BeEu3Pd8 (P63/mmc)

The starting structure is that of Lu3Ni8Al (P63/mmc), with Lu replaced by Eu, Al replaced by Be, and Ni replaced by Pd.

VASP relaxed the atoms and the lattice in PBE+U, with PBE PAW potentials (Be, Pd, Eu), a 520 eV cutoff, Gaussian smearing of 0.1 eV, U = 6 eV on Eu f and 6×6×2 k-points along the computed cell's own vectors. The spins are collinear and spin–orbit coupling is left out, so no moment has an orbital part. An atom's moment is the part within a sphere round it, so the atoms' moments needn't add up to the cell's. In a test, a search of spin orders like the one below ended with antiparallel spins for three in four known antiferromagnets, and with parallel ones for seven in eight ferromagnets.

Computing times, on virtual CPUs of a shared server
Method | k-points | Work | Runs | Total CPU time
PBE+U (VASP) | 6×6×2 | 1 cell of 24 atoms, relaxed | 4 | 31 h
A total includes any relaxation, mostly from another method's geometry, and further runs for band edges, spin states, other properties or references, whose cells and meshes can differ.

The PBE+U formation energy is against the pure elements, each relaxed by the same method, and has no fitted corrections. In a test on known compounds, such values lay typically 0.05 eV per atom from measured enthalpies, and over 0.18 in one case of ten. It doesn't show whether the crystal is stable against other compounds.

Property | Method and value
Net spin moment of the 24-atom cell | PBE+U gives 42.10 μB
Formation energy | PBE+U gives −0.537 eV/atom
Volume | PBE+U gives 19.12 Å³ per atom

In PBE+U the state given has parallel spins, and no gap or one of under 0.1 eV. Its spins started with sizes of 7 μB on Eu. The crystal was first relaxed from a start with parallel spins, and two other patterns of signs were then tried at that geometry. The first state is the one given. The nearest other had antiparallel spins that don't cancel, with a net moment of 28.10 μB for this cell, and lay 3 meV per atom of Eu above it. So small a difference leaves the true order open. The relaxation kept the symmetry of the atoms and their starting spins. Any distortions of under 0.02 Å were then averaged out.

The crystal is hexagonal (P63/mmc). Its 24-atom cell in fractional coordinates:
a, b, c = 5.535, 5.535, 17.298 Å; α, β, γ = 90°, 90°, 120°
Be 0.6667 0.3333 0.75
Be 0.3333 0.6667 0.25
Pd 0.8291 0.6581 0.8692
Pd 0.3419 0.1709 0.8692
Pd 0.8291 0.1709 0.8692
Pd 0.1709 0.3419 0.1308
Pd 0.6581 0.8291 0.1308
Pd 0.1709 0.8291 0.1308
Pd 0.1709 0.3419 0.3692
Pd 0.6581 0.8291 0.3692
Pd 0.1709 0.8291 0.3692
Pd 0.8291 0.6581 0.6308
Pd 0.3419 0.1709 0.6308
Pd 0.8291 0.1709 0.6308
Pd 0 0 0.75
Pd 0 0 0.25
Pd 0 0 0
Pd 0 0 0.5
Eu 0.6667 0.3333 0.4597
Eu 0.3333 0.6667 0.5403
Eu 0.3333 0.6667 0.9597
Eu 0.6667 0.3333 0.0403
Eu 0.6667 0.3333 0.25
Eu 0.3333 0.6667 0.75

Spin moments in μB, in the same order of atoms:
PBE+U: 0.01 0.01 −0.04 −0.04 −0.04 −0.04 −0.04 −0.04 −0.04 −0.04 −0.04 −0.04 −0.04 −0.04 −0.05 −0.05 −0.04 −0.04 6.74 6.74 6.74 6.74 6.72 6.72